Relaxed structures: MgZn4S5

Films of MgZn4S5 with (11-20) faces were cut to different thicknesses. Each has the bulk's composition, and bare surfaces. Indices refer to the conventional cell of the ordered crystal (R3m). The in-plane lattice was held at the bulk's, and all atoms relaxed.

The (11-20) surface of MgZn4S5 (R3m), 3.9 Å film, relaxed in PBE (VASP):
20
Lattice="16.0556 0 0 -0.9386 6.6578 0 0 0 14.9409" pbc="T T F"
S 5.184 2.204 6.235
S 11.571 2.472 6.344
S 14.339 5.163 6.443
S 1.761 3.772 6.474
S 7.675 6.462 6.547
Zn 9.511 1.884 7.051
Zn 3.102 2.043 7.105
Zn -0.368 3.476 7.189
Zn 12.311 4.474 7.2
Mg 6.096 4.114 7.371
Mg 6.565 0.785 7.57
Zn 12.781 1.145 7.741
Zn 0.101 0.147 7.752
Zn 2.633 5.372 7.836
Zn 9.041 5.213 7.89
S 8.144 3.133 8.394
S 2.23 0.443 8.467
S 14.808 1.834 8.498
S 11.101 5.801 8.597
S 4.714 5.533 8.706

The (11-20) surface of MgZn4S5 (R3m), 5.8 Å film, relaxed in PBE (VASP):
30
Lattice="16.0556 0 0 -0.9386 6.6578 0 0 0 16.8819" pbc="T T F"
S 5.214 2.001 6.31
S 11.703 2.629 6.394
S 1.843 3.758 6.406
S 14.415 5.469 6.43
S 7.929 6.65 6.406
Mg 6.498 0.048 6.709
Zn 3.026 1.868 6.884
Zn 9.55 2.109 6.876
Zn -0.368 3.635 6.883
Zn 12.313 4.746 6.918
S 2.232 0.323 8.441
Zn 12.531 1.76 8.441
S 14.898 2.079 8.441
Mg 5.873 3.047 8.441
S 8.347 3.372 8.441
Zn 2.393 4.851 8.441
S 4.744 5.226 8.441
Zn 8.72 5.743 8.441
S 11.119 6.053 8.441
Zn 14.967 6.581 8.441
Zn 3.026 1.868 9.998
Zn 9.55 2.109 10.006
Zn -0.368 3.635 9.998
Zn 12.313 4.746 9.964
Mg 6.498 0.048 10.173
S 11.703 2.629 10.487
S 1.843 3.758 10.476
S 14.415 5.469 10.451
S 7.929 6.65 10.476
S 5.214 2.001 10.572

The (11-20) surface of MgZn4S5 (R3m), 7.8 Å film, relaxed in PBE (VASP):
40
Lattice="16.0556 0 0 -0.9386 6.6578 0 0 0 18.8228" pbc="T T F"
S 5.205 1.982 6.23
S 8.88 0.043 6.39
S 11.697 2.668 6.373
S 1.844 3.721 6.396
S 14.431 5.426 6.431
Mg 6.525 0.097 6.801
Zn 3.054 1.865 6.947
Zn 9.573 2.135 6.964
Zn -0.345 3.62 6.975
Zn 12.346 4.74 7.029
Zn 12.562 1.735 8.323
Mg 5.9 3.107 8.262
Zn 2.419 4.88 8.335
Zn 8.79 5.733 8.322
Zn 15.035 6.615 8.328
S 2.268 0.332 8.481
S 14.91 2.068 8.483
S 8.355 3.397 8.471
S 4.757 5.247 8.484
S 11.149 6.057 8.501
S 5.226 1.918 10.339
S 11.619 2.728 10.322
S 1.799 3.661 10.342
S 14.441 5.397 10.339
S 8.825 0.068 10.352
Zn 2.888 1.551 10.487
Zn 9.26 2.404 10.501
Zn 15.504 3.286 10.494
Zn 12.093 5.064 10.5
Mg 5.43 6.436 10.561
Zn 0.124 0.291 11.848
Zn 12.815 1.412 11.794
Zn 2.584 5.194 11.875
Zn 9.104 5.464 11.859
Mg 6.056 3.426 12.022
S 2.314 0.393 12.427
S 14.9 2.097 12.392
S 8.411 3.372 12.433
S 11.227 5.997 12.449
S 4.736 5.31 12.593
